Relaxed structures: Hf9Ni11

Hydrostatic pressure was applied to Hf9Ni11. The atoms and the lattice relaxed at each pressure.

Hf9Ni11 (I4/m), unstable to distortion according to a learned potential, relaxed in r2SCAN:
{"group": "I4/m", "cell": {"a": 9.811, "c": 6.383}, "sites": [["Hf", "2a", 0, 0, 0], ["Hf", "8h", 0.0863, 0.2551, 0.5], ["Hf", "8h", 0.092, 0.3101, 0], ["Ni", "2b", 0, 0, 0.5], ["Ni", "4d", 0, 0.5, 0.25], ["Ni", "16i", 0.1169, 0.7774, 0.208]]}

Hf9Ni11 (I4/m), unstable to distortion according to a learned potential, relaxed in PBEsol:
{"group": "I4/m", "cell": {"a": 9.762, "c": 6.345}, "sites": [["Hf", "2a", 0, 0, 0], ["Hf", "8h", 0.0856, 0.2557, 0.5], ["Hf", "8h", 0.092, 0.3101, 0], ["Ni", "2b", 0, 0, 0.5], ["Ni", "4d", 0, 0.5, 0.25], ["Ni", "16i", 0.1169, 0.7779, 0.2084]]}

Hf9Ni11 (I4/m), unstable to distortion according to a learned potential, relaxed in HSE06:
{"group": "I4/m", "cell": {"a": 9.845, "c": 6.397}, "sites": [["Hf", "2a", 0, 0, 0], ["Hf", "8h", 0.0874, 0.254, 0.5], ["Hf", "8h", 0.0914, 0.3096, 0], ["Ni", "2b", 0, 0, 0.5], ["Ni", "4d", 0, 0.5, 0.25], ["Ni", "16i", 0.118, 0.7749, 0.2072]]}

Hf9Ni11 (I4/m), at 2 GPa, relaxed in r2SCAN:
{"group": "I4/m", "cell": {"a": 9.771, "c": 6.358}, "sites": [["Hf", "2a", 0, 0, 0], ["Hf", "8h", 0.0861, 0.2552, 0.5], ["Hf", "8h", 0.092, 0.3102, 0], ["Ni", "2b", 0, 0, 0.5], ["Ni", "4d", 0, 0.5, 0.25], ["Ni", "16i", 0.1167, 0.7778, 0.2084]]}

Hf9Ni11 (I4/m), at 2 GPa, relaxed in PBEsol:
{"group": "I4/m", "cell": {"a": 9.723, "c": 6.321}, "sites": [["Hf", "2a", 0, 0, 0], ["Hf", "8h", 0.0855, 0.2559, 0.5], ["Hf", "8h", 0.0921, 0.3102, 0], ["Ni", "2b", 0, 0, 0.5], ["Ni", "4d", 0, 0.5, 0.25], ["Ni", "16i", 0.1166, 0.7783, 0.2087]]}

Hf9Ni11 (I4/m), at 2 GPa, relaxed in HSE06:
{"group": "I4/m", "cell": {"a": 9.804, "c": 6.372}, "sites": [["Hf", "2a", 0, 0, 0], ["Hf", "8h", 0.0872, 0.2541, 0.5], ["Hf", "8h", 0.0914, 0.3097, 0], ["Ni", "2b", 0, 0, 0.5], ["Ni", "4d", 0, 0.5, 0.25], ["Ni", "16i", 0.1177, 0.7753, 0.2075]]}

Hf9Ni11 (I4/m), at 4 GPa, relaxed in r2SCAN:
{"group": "I4/m", "cell": {"a": 9.734, "c": 6.335}, "sites": [["Hf", "2a", 0, 0, 0], ["Hf", "8h", 0.0859, 0.2554, 0.5], ["Hf", "8h", 0.0921, 0.3102, 0], ["Ni", "2b", 0, 0, 0.5], ["Ni", "4d", 0, 0.5, 0.25], ["Ni", "16i", 0.1164, 0.7782, 0.2087]]}

Hf9Ni11 (I4/m), at 4 GPa, relaxed in PBEsol:
{"group": "I4/m", "cell": {"a": 9.686, "c": 6.297}, "sites": [["Hf", "2a", 0, 0, 0], ["Hf", "8h", 0.0853, 0.2562, 0.5], ["Hf", "8h", 0.0922, 0.3102, 0], ["Ni", "2b", 0, 0, 0.5], ["Ni", "4d", 0, 0.5, 0.25], ["Ni", "16i", 0.1163, 0.7787, 0.2091]]}

Hf9Ni11 (I4/m), at 4 GPa, relaxed in HSE06:
{"group": "I4/m", "cell": {"a": 9.765, "c": 6.347}, "sites": [["Hf", "2a", 0, 0, 0], ["Hf", "8h", 0.0869, 0.2542, 0.5], ["Hf", "8h", 0.0915, 0.3097, 0], ["Ni", "2b", 0, 0, 0.5], ["Ni", "4d", 0, 0.5, 0.25], ["Ni", "16i", 0.1175, 0.7756, 0.2078]]}

Hf9Ni11 (I4/m), at 6 GPa, relaxed in r2SCAN:
{"group": "I4/m", "cell": {"a": 9.698, "c": 6.312}, "sites": [["Hf", "2a", 0, 0, 0], ["Hf", "8h", 0.0858, 0.2555, 0.5], ["Hf", "8h", 0.0922, 0.3103, 0], ["Ni", "2b", 0, 0, 0.5], ["Ni", "4d", 0, 0.5, 0.25], ["Ni", "16i", 0.1162, 0.7785, 0.209]]}

Hf9Ni11 (I4/m), at 6 GPa, relaxed in PBEsol:
{"group": "I4/m", "cell": {"a": 9.651, "c": 6.275}, "sites": [["Hf", "2a", 0, 0, 0], ["Hf", "8h", 0.0852, 0.2564, 0.5], ["Hf", "8h", 0.0923, 0.3102, 0], ["Ni", "2b", 0, 0, 0.5], ["Ni", "4d", 0, 0.5, 0.25], ["Ni", "16i", 0.1161, 0.779, 0.2094]]}

Hf9Ni11 (I4/m), at 6 GPa, relaxed in HSE06:
{"group": "I4/m", "cell": {"a": 9.728, "c": 6.324}, "sites": [["Hf", "2a", 0, 0, 0], ["Hf", "8h", 0.0867, 0.2543, 0.5], ["Hf", "8h", 0.0915, 0.3098, 0], ["Ni", "2b", 0, 0, 0.5], ["Ni", "4d", 0, 0.5, 0.25], ["Ni", "16i", 0.1172, 0.7759, 0.2081]]}
